Sr2CdAlBi4 (I-4m2)

This crystal was derived from Sr2CdInBi4 (I-4m2; itself made from SrCdBi2 by substitution) by replacing In by Al.

Method
Quantum ESPRESSO relaxed the cell in PBE, with PseudoDojo 0.4.1 norm-conserving PBE pseudopotentials, cutoffs of 100 Ry for the orbitals and 400 Ry for the density, and Gaussian smearing of 0.1 eV. A copy was also relaxed with the machine-learned potential PET-OMAD-S and LDA (VASP).

Computing times, on virtual CPUs of a shared server
Method | k-points | One run
PBE (Quantum ESPRESSO) | 7×7×7 | 2.3 min on 16 CPUs
LDA (VASP) | 7×7×7 | not given
LAK (VASP) | 7×7×7 | not given
PET-OMAD-S | n/a | under 1 s on 1 CPU
One run is the wall time to compute the 8-atom cell from scratch, at fixed geometry with those k-points, plus any analysis of its bands, orbitals and charges, which differs between methods.

The density of states is a broadened average over interpolated bands, and can be 20% or more from the value at the Fermi level itself.

Structure
The crystal is tetragonal (I-4m2). Its primitive cell in POSCAR format:
Sr2CdAlBi4
1.0
0 -4.8027 0
-4.8027 0 0
2.4014 -2.4014 -10.9513
Sr Cd Al Bi
2 1 1 4
Direct
0.1168 0.8832 0.7665
0.8832 0.1168 0.2335
0.25 0.25 0.5
0.75 0.75 0.5
0.665 0.335 0.6701
0.9992 0.5008 0.0016
0.335 0.665 0.3299
0.5008 0.9992 0.9984

Properties
Formation energy (eV/atom): PBE gives −0.406, PET-OMAD-S gives −0.441, LDA gives −0.453
Volume per atom (Å³): PBE gives 31.58, PET-OMAD-S gives 29.22, LDA gives 28.68
Bulk modulus (GPa): PET-OMAD-S gives 35
Density of states at E_F (states/eV per atom): PBE gives 0.25, LDA gives 0.25

It has no band gap in PBE.

Stability
At 0 K, PET-OMAD-S finds no imaginary vibration in a supercell of 32 atoms.